Relaxed structures: Pt2NiAl3

In Pt2NiAl3, one Al atom in 12 (site 1 of 3) was replaced by Ga or In. All runs used one cell of 24 atoms, in which the atoms and the lattice relaxed.

Pt2NiAl3 (R3m), relaxed in PBEsol+SOC (our DFT code):
{"group": "R3m", "cell": {"a": 4.039, "c": 20.765}, "sites": [["Al", "3a", 0, 0, 0.1258], ["Al", "3a", 0, 0, 0.3782], ["Al", "3a", 0, 0, 0.6179], ["Ni", "3a", 0, 0, 0.8791], ["Pt", "3a", 0, 0, 0.0005], ["Pt", "3a", 0, 0, 0.4984]]}

Ga substituting for Al (site 1 of 3) in Pt2NiAl3 (R3m), 1 in 12, relaxed in r2SCAN (our DFT code):
{"group": "R3m", "cell": {"a": 8.089, "c": 20.921}, "sites": [["Al", "3a", 0, 0, 0.3753], ["Al", "3a", 0, 0, 0.8806], ["Al", "9b", 0.167, 0.3339, 0.4551], ["Al", "9b", 0.1671, 0.3343, 0.7082], ["Al", "9b", 0.1672, 0.3345, 0.2161], ["Ga", "3a", 0, 0, 0.1201], ["Ni", "3a", 0, 0, 0.6205], ["Ni", "9b", 0.1678, 0.3356, 0.9535], ["Pt", "3a", 0, 0, 0.4995], ["Pt", "3a", 0, 0, 0.9995], ["Pt", "9b", 0.0001, 0.5, 0.0022], ["Pt", "9b", 0.0004, 0.5002, 0.4997]]}

Ga substituting for Al (site 1 of 3) in Pt2NiAl3 (R3m), 1 in 12, relaxed in PBEsol (VASP):
{"group": "R3m", "cell": {"a": 8.062, "c": 20.922}, "sites": [["Al", "3a", 0, 0, 0.3748], ["Al", "3a", 0, 0, 0.8813], ["Al", "9b", 0.167, 0.334, 0.455], ["Al", "9b", 0.1672, 0.3343, 0.2169], ["Al", "9b", 0.1672, 0.3345, 0.7077], ["Ga", "3a", 0, 0, 0.1199], ["Ni", "3a", 0, 0, 0.6205], ["Ni", "9b", 0.1678, 0.3356, 0.9534], ["Pt", "3a", 0, 0, 0.4994], ["Pt", "3a", 0, 0, 0.9995], ["Pt", "9b", 0, 0.5, 0.0024], ["Pt", "9b", 0.0001, 0.5001, 0.4995]]}

Ga substituting for Al (site 1 of 3) in Pt2NiAl3 (R3m), 1 in 12, relaxed in PBEsol+SOC (our DFT code):
{"group": "R3m", "cell": {"a": 8.076, "c": 20.796}, "sites": [["Al", "3a", 0, 0, 0.1255], ["Al", "3a", 0, 0, 0.6192], ["Al", "9b", 0.0005, 0.5003, 0.378], ["Al", "9b", 0.0009, 0.5004, 0.1259], ["Al", "9b", 0.0009, 0.5005, 0.6173], ["Ga", "3a", 0, 0, 0.3795], ["Ni", "3a", 0, 0, 0.8789], ["Ni", "9b", 0.0019, 0.501, 0.8792], ["Pt", "3a", 0, 0, 0.0004], ["Pt", "3a", 0, 0, 0.5004], ["Pt", "9b", 0.1667, 0.3334, 0.8313], ["Pt", "9b", 0.1668, 0.3336, 0.3336]]}

In substituting for Al (site 1 of 3) in Pt2NiAl3 (R3m), 1 in 12, relaxed in r2SCAN (our DFT code):
{"group": "R3m", "cell": {"a": 8.152, "c": 20.995}, "sites": [["Al", "3a", 0, 0, 0.375], ["Al", "3a", 0, 0, 0.8817], ["Al", "9b", 0.0037, 0.5018, 0.373], ["Al", "9b", 0.1669, 0.3338, 0.4546], ["Al", "9b", 0.1692, 0.3385, 0.216], ["In", "3a", 0, 0, 0.1223], ["Ni", "3a", 0, 0, 0.6202], ["Ni", "9b", 0.168, 0.336, 0.9545], ["Pt", "3a", 0, 0, 0.4986], ["Pt", "3a", 0, 0, 0.9975], ["Pt", "9b", 0.0013, 0.5007, 0.0018], ["Pt", "9b", 0.0122, 0.5061, 0.5016]]}

In substituting for Al (site 1 of 3) in Pt2NiAl3 (R3m), 1 in 12, relaxed in PBEsol (VASP):
{"group": "R3m", "cell": {"a": 8.122, "c": 21.0}, "sites": [["Al", "3a", 0, 0, 0.1255], ["Al", "3a", 0, 0, 0.6174], ["Al", "9b", 0.0003, 0.5002, 0.379], ["Al", "9b", 0.0045, 0.5022, 0.6167], ["Al", "9b", 0.1681, 0.3363, 0.4608], ["In", "3a", 0, 0, 0.3777], ["Ni", "3a", 0, 0, 0.8798], ["Ni", "9b", 0.0027, 0.5013, 0.879], ["Pt", "3a", 0, 0, 0.0015], ["Pt", "3a", 0, 0, 0.5021], ["Pt", "9b", 0.1673, 0.3346, 0.8314], ["Pt", "9b", 0.1728, 0.3457, 0.3319]]}

In substituting for Al (site 1 of 3) in Pt2NiAl3 (R3m), 1 in 12, relaxed in PBEsol+SOC (our DFT code):
{"group": "R3m", "cell": {"a": 8.136, "c": 20.872}, "sites": [["Al", "3a", 0, 0, 0.3743], ["Al", "3a", 0, 0, 0.8816], ["Al", "9b", 0.003, 0.5015, 0.3724], ["Al", "9b", 0.1668, 0.3337, 0.4548], ["Al", "9b", 0.1689, 0.3378, 0.2159], ["In", "3a", 0, 0, 0.1225], ["Ni", "3a", 0, 0, 0.6209], ["Ni", "9b", 0.1679, 0.3358, 0.955], ["Pt", "3a", 0, 0, 0.4988], ["Pt", "3a", 0, 0, 0.9975], ["Pt", "9b", 0.0012, 0.5006, 0.0017], ["Pt", "9b", 0.0117, 0.5058, 0.5016]]}
